Relaxed structures: YCoIr4

In YCoIr4 at 10 GPa, every Y atom was replaced by La, Nd, Er or Lu. Each began in the structure of YCoIr4, and the atoms and the lattice relaxed at 10 GPa within its symmetry.

YCoIr4 (Cmmm), at 10 GPa, relaxed in PBEsol (VASP):
{"group": "Cmmm", "cell": {"a": 5.216, "b": 8.514, "c": 4.178}, "sites": [["Co", "2c", 0, 0.5, 0.5], ["Ir", "4f", 0.25, 0.25, 0.5], ["Ir", "4i", 0, 0.3499, 0], ["Y", "2a", 0, 0, 0]]}

LaCoIr4 (Cmmm), at 10 GPa, relaxed in PBEsol (VASP):
{"group": "Cmmm", "cell": {"a": 5.331, "b": 8.676, "c": 4.152}, "sites": [["Co", "2c", 0, 0.5, 0.5], ["Ir", "4f", 0.25, 0.25, 0.5], ["Ir", "4i", 0, 0.3524, 0], ["La", "2a", 0, 0, 0]]}

ErCoIr4 (Cmmm), at 10 GPa, spin-polarized, relaxed in PBEsol (VASP):
{"group": "Cmmm", "cell": {"a": 5.211, "b": 8.472, "c": 4.178}, "sites": [["Co", "2c", 0, 0.5, 0.5], ["Er", "2a", 0, 0, 0], ["Ir", "4f", 0.25, 0.25, 0.5], ["Ir", "4i", 0, 0.3499, 0]]}

LuCoIr4 (Cmmm), at 10 GPa, relaxed in PBEsol (VASP):
{"group": "Cmmm", "cell": {"a": 5.175, "b": 8.436, "c": 4.196}, "sites": [["Co", "2c", 0, 0.5, 0.5], ["Ir", "4f", 0.25, 0.25, 0.5], ["Ir", "4i", 0, 0.3486, 0], ["Lu", "2a", 0, 0, 0]]}
